Y2PdMn3Ga4 (P-4m2)

This crystal was built from Y2PdCu3Ga4 (P-4m2) by replacing Cu by Mn.

Our DFT code relaxed the cell in r2SCAN, with our DFT code's soft PAW datasets, plane waves to 500 eV, Gaussian smearing of 0.1 eV. A copy was also relaxed with the hybrid HSE06 (our DFT code).

Computing times, on virtual CPUs of a shared AMD EPYC server
Method | k-points | One run
r2SCAN (our DFT code) | 9×9×4 | 3.1 min on 2 CPUs
v2-sregTM (VASP) | 9×9×4 | not given
r2SCAN+rVV10 (our DFT code) | 9×9×4 | 81 s on 2 CPUs
HSE06 (our DFT code) | 9×9×4 | 2.4 min on 16 CPUs
HSE12s (our DFT code) | 9×9×4 | 2.4 min on 16 CPUs
One run is the wall time to compute the 10-atom cell from scratch, at fixed geometry with those k-points, plus any analysis of its bands, orbitals and charges, which differs between methods.

r2SCAN tends to overstate a metal's moments. The formation energy's elemental references include antiferromagnetic fcc Mn. HSE06 tends to make a metal's bands too wide and its moments too large, so a GGA is often nearer to measurement. Bulk Y2PdMn3Ga4 was computed with parallel spins. At its relaxed geometry under PBEsol, the lower of two antiparallel starts ends within 15 meV per magnetic atom, so the true order is left open. That test may not hold for r2SCAN, which finds much larger moments.

data_Y2PdMn3Ga4
_symmetry_space_group_name_H-M 'P-4m2'
_symmetry_Int_Tables_number 115
_cell_length_a 4.177
_cell_length_b 4.177
_cell_length_c 10.67
_cell_angle_alpha 90
_cell_angle_beta 90
_cell_angle_gamma 90
loop_
_atom_site_label
_atom_site_fract_x
_atom_site_fract_y
_atom_site_fract_z
Mn1 0.5 0.5 0
Mn2 0.5 0 0.368
Ga1 0.5 0.5 0.5
Ga2 0 0 0.5
Ga3 0.5 0 0.1389
Y1 0 0.5 0.2551
Pd1 0 0 0

Property | Method and value
Formation energy (eV/atom) | r2SCAN gives −0.481, HSE06 gives −0.467
Spin moment per atom (μB) | r2SCAN gives 1.14, HSE06 gives 1.23
Volume per atom (Å³) | r2SCAN gives 18.62, HSE06 gives 19.28
Bulk modulus (GPa) | r2SCAN gives 86

It has no band gap in r2SCAN. It has none in HSE06 or HSE12s either. PBEsol in our DFT code disagrees on the formation energy, giving −0.308 eV/atom. The machine-learned potential PET-OMat-S disagrees on the bulk modulus, giving 58 GPa.

At 0 K, PBEsol in our DFT code finds no imaginary vibration at the zone centre, though the machine-learned potential PET-OMat-S finds it unstable, with imaginary vibration in a supercell of 40 atoms (down to 58i cm⁻¹).